Magnetic moments of Zr3V3C (Fd-3m)

The starting structure is Materials Project mp-505573.

VASP relaxed the atoms and the lattice in PBE, with PBE PAW potentials (C, V_pv, Zr_sv), a 520 eV cutoff, Gaussian smearing of 0.1 eV and 4×4×4 k-points along the computed cell's own vectors. The spins are collinear and spin–orbit coupling is left out, so no moment has an orbital part. An atom's moment is the part within a sphere round it, so the atoms' moments needn't add up to the cell's.

Computing times, on virtual CPUs of a shared Intel Xeon server
Method | k-points | Work | Runs | Total CPU time
PBE (VASP) | 4×4×4 | 1 cell of 28 atoms, relaxed | 4 | 5.2 h
A total includes any relaxation, mostly from another method's geometry, and further runs for band edges, spin states, other properties or references, whose cells and meshes can differ.

The PBE formation energy is against the pure elements, each relaxed by the same method, and has no fitted corrections. In a test on known compounds, such values lay typically 0.05 eV per atom from measured enthalpies, and over 0.18 in one case of ten. It doesn't show whether the crystal is stable against other compounds.

The crystal is cubic (Fd-3m). Its 28-atom cell in POSCAR format:
Zr3V3C
1.0
0 6.1156 6.1156
6.1156 0 6.1156
6.1156 6.1156 0
C V Zr
4 12 12
Direct
0.125 0.125 0.125
0.625 0.125 0.125
0.125 0.625 0.125
0.125 0.125 0.625
0.625 0.625 0.625
0.125 0.625 0.625
0.625 0.125 0.625
0.625 0.625 0.125
0.8263 0.8263 0.8263
0.729 0.4237 0.4237
0.4237 0.729 0.4237
0.4237 0.4237 0.729
0.8263 0.521 0.8263
0.8263 0.8263 0.521
0.521 0.8263 0.8263
0.4237 0.4237 0.4237
0.1903 0.8097 0.1903
0.4403 0.0597 0.0597
0.0597 0.4403 0.4403
0.4403 0.0597 0.4403
0.0597 0.0597 0.4403
0.4403 0.4403 0.0597
0.1903 0.1903 0.8097
0.8097 0.1903 0.1903
0.1903 0.8097 0.8097
0.8097 0.8097 0.1903
0.0597 0.4403 0.0597
0.8097 0.1903 0.8097

Spin moments in μB, in the same order of atoms:
PBE: 0.00 0.00 0.00 0.00 0.00 0.00 0.00 0.00 0.00 0.00 0.00 0.00 0.00 0.00 0.00 0.00 0.00 0.00 0.00 0.00 0.00 0.00 0.00 0.00 0.00 0.00 0.00 0.00

Net spin moment of the 28-atom cell: PBE gives 0.00 μB
Formation energy: PBE gives −0.210 eV/atom
Volume: PBE gives 16.34 Å³ per atom

In PBE the state given has no atom with a moment of 0.1 μB or more, and no gap or one of under 0.1 eV. Its spins started with sizes of 2.5 μB on V. The crystal was first relaxed from a start with parallel spins, and two other patterns of signs were then tried at that geometry. Both ended with much the same moments as the first. An order that wasn't tried may lie lower. The relaxation kept the symmetry of the atoms and their starting spins. Any distortions of under 0.02 Å were then averaged out.